Relaxed structures: GeSe2

One point defect at a time was put into GeSe2: Ge vacancy; Se-on-Ge antisite; Se vacancy. The perfect cell has 30 atoms. Its lattice was held, and the atoms relaxed.

A neutral Ge vacancy in GeSe2 (I-42d), 30-atom cell, relaxed in r2SCAN (VASP):
{"group": "I-4", "cell": {"a": 13.3, "c": 9.543}, "sites": [["Ge", "2d", 0, 0.5, 0.75], ["Ge", "8g", 0.0932, 0.18, 0.2363], ["Ge", "8g", 0.1131, 0.6894, 0.0151], ["Se", "8g", 0.0333, 0.3379, 0.1555], ["Se", "8g", 0.0371, 0.9186, 0.3424], ["Se", "8g", 0.0423, 0.3535, 0.619], ["Se", "8g", 0.0534, 0.8346, 0.9051], ["Se", "8g", 0.2312, 0.2314, 0.3794]]}

A neutral Ge vacancy in GeSe2 (I-42d), 30-atom cell, relaxed in PBEsol (GPAW):
{"group": "I-4", "cell": {"a": 12.882, "c": 9.643}, "sites": [["Ge", "2d", 0, 0.5, 0.75], ["Ge", "8g", 0.0958, 0.1788, 0.237], ["Ge", "8g", 0.1118, 0.6891, 0.0155], ["Se", "8g", 0.0389, 0.3478, 0.6185], ["Se", "8g", 0.0399, 0.3432, 0.1535], ["Se", "8g", 0.0402, 0.9172, 0.3499], ["Se", "8g", 0.0427, 0.8341, 0.9001], ["Se", "8g", 0.2296, 0.7604, 0.6211]]}

A neutral Se-on-Ge antisite in GeSe2 (I-42d), 30-atom cell, relaxed in r2SCAN (VASP):
{"group": "C2", "cell": {"a": 18.809, "b": 9.543, "c": 13.3, "beta": 135.0}, "sites": [["Ge", "2b", 0, 0.2507, 0.5], ["Ge", "4c", 0.0973, 0.0064, 0.8045], ["Ge", "4c", 0.1023, 0.7487, 0.3004], ["Ge", "4c", 0.1989, 0.4982, 0.6002], ["Ge", "4c", 0.2128, 0.2541, 0.1157], ["Se", "2a", 0, 0.4749, 0], ["Se", "4c", 0.044, 0.6221, 0.9], ["Se", "4c", 0.0484, 0.8783, 0.3888], ["Se", "4c", 0.0553, 0.3687, 0.4086], ["Se", "4c", 0.0606, 0.137, 0.9162], ["Se", "4c", 0.1426, 0.1256, 0.6993], ["Se", "4c", 0.1478, 0.6126, 0.6982], ["Se", "4c", 0.1524, 0.8745, 0.2057], ["Se", "4c", 0.1836, 0.392, 0.2282], ["Se", "4c", 0.2392, 0.8685, 0.9885], ["Se", "4c", 0.2453, 0.6227, 0.4987]]}

A neutral Se-on-Ge antisite in GeSe2 (I-42d), 30-atom cell, relaxed in PBEsol (GPAW):
{"group": "C2", "cell": {"a": 18.217, "b": 9.643, "c": 12.882, "beta": 135.0}, "sites": [["Ge", "2b", 0, 0.2536, 0.5], ["Ge", "4c", 0.0939, 0.0058, 0.798], ["Ge", "4c", 0.097, 0.7498, 0.2958], ["Ge", "4c", 0.1998, 0.4972, 0.5982], ["Ge", "4c", 0.2135, 0.2509, 0.1155], ["Se", "2a", 0, 0.4768, 0], ["Se", "4c", 0.0525, 0.3682, 0.3983], ["Se", "4c", 0.0544, 0.1371, 0.9113], ["Se", "4c", 0.0574, 0.8833, 0.4064], ["Se", "4c", 0.058, 0.6308, 0.9153], ["Se", "4c", 0.1421, 0.6105, 0.6932], ["Se", "4c", 0.1471, 0.8775, 0.1962], ["Se", "4c", 0.149, 0.1254, 0.7006], ["Se", "4c", 0.1874, 0.3929, 0.2356], ["Se", "4c", 0.2319, 0.8576, 0.9893], ["Se", "4c", 0.2468, 0.6198, 0.4913]]}

A neutral Se vacancy in GeSe2 (I-42d), 30-atom cell, relaxed in r2SCAN (VASP):
29
Lattice="0 0 9.5433 -8.9221 2.974 -4.7717 -2.974 -8.9221 4.7717" pbc="T T T"
Se -7.447 -1.571 -1.173
Ge -8.939 -2.944 0.064
Ge -8.994 2.514 0.323
Se -10.343 -1.354 1.14
Se -4.33 -1.493 1.22
Se -7.604 -4.41 1.392
Ge -9.009 0.43 2.055
Ge -2.927 0.021 2.419
Ge -8.931 -6.053 2.511
Se -7.418 -0.996 3.152
Se -4.457 -4.584 3.505
Se -7.352 -7.456 3.584
Se -1.59 -1.544 3.602
Se -10.4 -4.95 4.013
Ge -5.971 0.136 4.659
Ge -5.915 -5.976 4.767
Se -4.633 -1.459 5.822
Se -7.35 -4.446 5.905
Se -4.479 -7.409 6.011
Se -7.387 1.507 5.972
Ge -5.963 -2.946 7.115
Se -4.456 -4.342 8.308
Se -1.593 -1.433 8.316
Se -7.32 -7.415 8.386
Se -10.395 -4.385 8.407
Ge -2.937 -2.974 9.518
Se -1.543 -4.543 10.638
Se -4.346 -7.597 10.814
Ge -2.946 -6.008 11.897

A neutral Se vacancy in GeSe2 (I-42d), 30-atom cell, relaxed in PBEsol (GPAW):
29
Lattice="0 0 9.6426 -8.6412 2.8804 -4.8213 -2.8804 -8.6412 4.8213" pbc="T T T"
Se -7.223 -1.441 -1.187
Se -4.235 1.312 -1.186
Ge -8.652 -2.873 0.064
Ge -8.709 2.422 0.316
Se -4.268 -1.458 1.239
Se -7.262 -4.29 1.396
Ge -8.722 0.419 2.072
Ge -8.641 -5.879 2.537
Ge -2.833 0.027 2.452
Se -7.181 -1.045 3.192
Se -4.333 -4.347 3.529
Se -1.563 -1.592 3.649
Se -10.072 -4.717 4.045
Ge -5.782 0.143 4.713
Ge -5.735 -5.786 4.815
Se -10.022 -1.517 5.935
Se -4.39 -1.395 5.897
Se -7.207 -4.278 5.951
Se -1.462 -4.22 5.992
Se -7.248 1.458 6.04
Se -4.252 -7.169 6.073
Ge -5.764 -2.849 7.193
Se -4.296 -4.291 8.392
Se -1.553 -1.284 8.376
Se -7.073 -7.078 8.485
Se -10.093 -4.342 8.507
Ge -2.818 -2.876 9.613
Se -4.288 -7.34 10.904
Ge -2.844 -5.807 12.019
